Relaxed structures: FeNbO4

In FeNbO4, one O atom in 24 (next to 1 Fe and 2 Nb) was replaced by N or F. All runs used one cell of 36 atoms, in which the atoms and the lattice relaxed.

N substituting for O (next to 1 Fe and 2 Nb) in FeNbO4 (Cmmm), 1 in 24, spin-polarized, relaxed in PBE (Quantum ESPRESSO):
{"group": "Imm2", "cell": {"a": 6.57, "b": 18.304, "c": 6.779}, "sites": [["Fe", "2a", 0, 0, 0.0104], ["Fe", "2b", 0, 0.5, 0.9898], ["Fe", "4d", 0, 0.167, 0.9954], ["Fe", "4d", 0, 0.3334, 0.9989], ["N", "2b", 0, 0.5, 0.6987], ["Nb", "4d", 0, 0.0843, 0.5064], ["Nb", "4d", 0, 0.252, 0.4894], ["Nb", "4d", 0, 0.4199, 0.5095], ["O", "2a", 0, 0, 0.3088], ["O", "2a", 0, 0, 0.6943], ["O", "2b", 0, 0.5, 0.3087], ["O", "4d", 0, 0.1665, 0.3085], ["O", "4d", 0, 0.1674, 0.691], ["O", "4d", 0, 0.3312, 0.3027], ["O", "4d", 0, 0.332, 0.6921], ["O", "8e", 0.1944, 0.2486, 0.9986], ["O", "8e", 0.1948, 0.0861, 0.9992], ["O", "8e", 0.1976, 0.4151, 0.0027]]}

F substituting for O (next to 1 Fe and 2 Nb) in FeNbO4 (Cmmm), 1 in 24, spin-polarized, relaxed in PBE (Quantum ESPRESSO):
{"group": "Imm2", "cell": {"a": 6.539, "b": 18.507, "c": 6.833}, "sites": [["F", "2b", 0, 0.5, 0.3057], ["Fe", "2a", 0, 0, 0.0098], ["Fe", "2b", 0, 0.5, 0.9864], ["Fe", "4d", 0, 0.1663, 0.9879], ["Fe", "4d", 0, 0.3331, 0.0088], ["Nb", "4d", 0, 0.0818, 0.5072], ["Nb", "4d", 0, 0.2457, 0.4787], ["Nb", "4d", 0, 0.4101, 0.5251], ["O", "2a", 0, 0, 0.3101], ["O", "2a", 0, 0, 0.6931], ["O", "2b", 0, 0.5, 0.6875], ["O", "4d", 0, 0.1648, 0.304], ["O", "4d", 0, 0.167, 0.6871], ["O", "4d", 0, 0.332, 0.6965], ["O", "4d", 0, 0.334, 0.3124], ["O", "8e", 0.1982, 0.4169, 0.9998], ["O", "8e", 0.1994, 0.2495, 0.0013], ["O", "8e", 0.2009, 0.0825, 0.9967]]}
